Relaxed structures: Fe3Pt2Ni5

Biaxial strain was applied to Fe3Pt2Ni5 in the (001) plane. Positive strain is tensile. Indices refer to the conventional cell of the ordered crystal (C2/m). The atoms and the rest of the lattice relaxed, so that the only stress is the imposed one.

Fe3Pt2Ni5 (C2/m), +1.5% biaxial strain in the (001) plane, spin-polarized, relaxed in PBE (VASP):
{"group": "C2/m", "cell": {"a": 8.657, "b": 2.673, "c": 10.937, "beta": 100.31}, "sites": [["Fe", "2a", 0, 0, 0], ["Fe", "4i", 0.2016, 0, 0.407], ["Ni", "2d", 0, 0.5, 0.5], ["Ni", "4i", 0.1028, 0, 0.6912], ["Ni", "4i", 0.1982, 0.5, 0.9031], ["Pt", "4i", 0.0995, 0.5, 0.2033]]}

Fe3Pt2Ni5 (C2/m), +3% biaxial strain in the (001) plane, spin-polarized, relaxed in PBE (VASP):
{"group": "C2/m", "cell": {"a": 8.787, "b": 2.712, "c": 10.68, "beta": 99.21}, "sites": [["Fe", "2a", 0, 0, 0], ["Fe", "4i", 0.1997, 0, 0.408], ["Ni", "2d", 0, 0.5, 0.5], ["Ni", "4i", 0.107, 0, 0.6908], ["Ni", "4i", 0.1975, 0.5, 0.9025], ["Pt", "4i", 0.0977, 0.5, 0.2039]]}

Fe3Pt2Ni5 (C2/m), +4.5% biaxial strain in the (001) plane, spin-polarized, relaxed in PBE (VASP):
{"group": "C2/m", "cell": {"a": 8.918, "b": 2.752, "c": 10.376, "beta": 97.68}, "sites": [["Fe", "2a", 0, 0, 0], ["Fe", "4i", 0.1979, 0, 0.41], ["Ni", "2d", 0, 0.5, 0.5], ["Ni", "4i", 0.1121, 0, 0.6897], ["Ni", "4i", 0.197, 0.5, 0.902], ["Pt", "4i", 0.0952, 0.5, 0.205]]}

Fe3Pt2Ni5 (C2/m), +4.5% biaxial strain in the (001) plane, other dimensions held, spin-polarized, relaxed in PBE (VASP):
{"group": "C2/m", "cell": {"a": 8.913, "b": 2.752, "c": 11.178, "beta": 101.47}, "sites": [["Fe", "2a", 0, 0, 0], ["Fe", "4i", 0.2024, 0, 0.4062], ["Ni", "2d", 0, 0.5, 0.5], ["Ni", "4i", 0.1013, 0, 0.6921], ["Ni", "4i", 0.1989, 0.5, 0.9025], ["Pt", "4i", 0.0997, 0.5, 0.2028]]}
